Relaxed structures: BaWO4

Shear strain was applied to BaWO4 between [001] and [110]. The strain is the decrease of the right angle between them, in hundredths of a radian. Only the atoms relaxed in the strained cells.

BaWO4 (I41/a), +2.25% shear strain between [001] and [110], relaxed in HSE06 (VASP):
{"group": "P-1", "cell": {"a": 5.659, "b": 5.659, "c": 7.439, "alpha": 68.48, "beta": 68.48, "gamma": 90.0}, "sites": [["Ba", "2i", 0.1251, 0.3758, 0.25], ["O", "2i", 0.1756, 0.8169, 0.9037], ["O", "2i", 0.2217, 0.3262, 0.5944], ["O", "2i", 0.3167, 0.9208, 0.4068], ["O", "2i", 0.4206, 0.2753, 0.909], ["W", "2i", 0.3752, 0.1229, 0.75]]}

BaWO4 (I41/a), +2.25% shear strain between [001] and [110], relaxed in PBEsol (VASP):
{"group": "P-1", "cell": {"a": 5.614, "b": 5.614, "c": 7.339, "alpha": 68.35, "beta": 68.35, "gamma": 90.0}, "sites": [["Ba", "2i", 0.1251, 0.3759, 0.2499], ["O", "2i", 0.1675, 0.8139, 0.9076], ["O", "2i", 0.2232, 0.3345, 0.5911], ["O", "2i", 0.3134, 0.9255, 0.4112], ["O", "2i", 0.426, 0.2736, 0.9127], ["W", "2i", 0.3758, 0.1224, 0.75]]}

BaWO4 (I41/a), +2.25% shear strain between [001] and [110], relaxed in r2SCAN (VASP):
{"group": "P-1", "cell": {"a": 5.654, "b": 5.654, "c": 7.411, "alpha": 68.42, "beta": 68.42, "gamma": 90.0}, "sites": [["Ba", "2i", 0.125, 0.3759, 0.25], ["O", "2i", 0.1717, 0.8157, 0.9057], ["O", "2i", 0.2231, 0.3304, 0.5927], ["O", "2i", 0.3151, 0.9229, 0.4091], ["O", "2i", 0.4234, 0.274, 0.911], ["W", "2i", 0.3758, 0.1227, 0.7501]]}

BaWO4 (I41/a), +4.5% shear strain between [001] and [110], relaxed in HSE06 (VASP):
{"group": "P-1", "cell": {"a": 5.66, "b": 5.66, "c": 7.363, "alpha": 69.09, "beta": 69.09, "gamma": 89.99}, "sites": [["Ba", "2i", 0.1253, 0.3767, 0.2498], ["O", "2i", 0.1776, 0.8174, 0.9013], ["O", "2i", 0.2208, 0.3256, 0.5953], ["O", "2i", 0.3173, 0.9213, 0.4072], ["O", "2i", 0.4208, 0.2728, 0.9119], ["W", "2i", 0.3755, 0.1207, 0.7502]]}

BaWO4 (I41/a), +4.5% shear strain between [001] and [110], relaxed in PBEsol (VASP):
{"group": "P-1", "cell": {"a": 5.614, "b": 5.614, "c": 7.264, "alpha": 68.95, "beta": 68.95, "gamma": 89.99}, "sites": [["Ba", "2i", 0.1252, 0.3767, 0.2498], ["O", "2i", 0.1702, 0.8142, 0.9052], ["O", "2i", 0.2226, 0.3338, 0.5923], ["O", "2i", 0.3132, 0.9258, 0.4122], ["O", "2i", 0.4268, 0.271, 0.9154], ["W", "2i", 0.3765, 0.1199, 0.7499]]}

BaWO4 (I41/a), +4.5% shear strain between [001] and [110], relaxed in r2SCAN (VASP):
{"group": "P-1", "cell": {"a": 5.654, "b": 5.654, "c": 7.335, "alpha": 69.02, "beta": 69.02, "gamma": 89.99}, "sites": [["Ba", "2i", 0.1252, 0.377, 0.2498], ["O", "2i", 0.1743, 0.8161, 0.9032], ["O", "2i", 0.2226, 0.3298, 0.5938], ["O", "2i", 0.315, 0.9233, 0.4098], ["O", "2i", 0.424, 0.2715, 0.9139], ["W", "2i", 0.3765, 0.1203, 0.7501]]}

BaWO4 (I41/a), +6.75% shear strain between [001] and [110], relaxed in HSE06 (VASP):
{"group": "P-1", "cell": {"a": 5.661, "b": 5.661, "c": 7.287, "alpha": 69.7, "beta": 69.7, "gamma": 89.97}, "sites": [["Ba", "2i", 0.126, 0.3776, 0.2493], ["O", "2i", 0.1795, 0.8182, 0.899], ["O", "2i", 0.2198, 0.3255, 0.5961], ["O", "2i", 0.3182, 0.9222, 0.4077], ["O", "2i", 0.421, 0.2704, 0.9145], ["W", "2i", 0.3756, 0.1187, 0.75]]}

BaWO4 (I41/a), +6.75% shear strain between [001] and [110], relaxed in PBEsol (VASP):
{"group": "P-1", "cell": {"a": 5.615, "b": 5.615, "c": 7.189, "alpha": 69.56, "beta": 69.56, "gamma": 89.97}, "sites": [["Ba", "2i", 0.1256, 0.3779, 0.2495], ["O", "2i", 0.1725, 0.8145, 0.9028], ["O", "2i", 0.2221, 0.3332, 0.5938], ["O", "2i", 0.3132, 0.9264, 0.4131], ["O", "2i", 0.4276, 0.268, 0.9183], ["W", "2i", 0.3772, 0.1172, 0.75]]}

BaWO4 (I41/a), +6.75% shear strain between [001] and [110], relaxed in r2SCAN (VASP):
{"group": "P-1", "cell": {"a": 5.655, "b": 5.655, "c": 7.26, "alpha": 69.63, "beta": 69.63, "gamma": 89.97}, "sites": [["Ba", "2i", 0.1254, 0.3782, 0.2495], ["O", "2i", 0.1775, 0.816, 0.9007], ["O", "2i", 0.2217, 0.3286, 0.5951], ["O", "2i", 0.3147, 0.9232, 0.4105], ["O", "2i", 0.424, 0.2688, 0.9169], ["W", "2i", 0.3772, 0.1178, 0.7502]]}
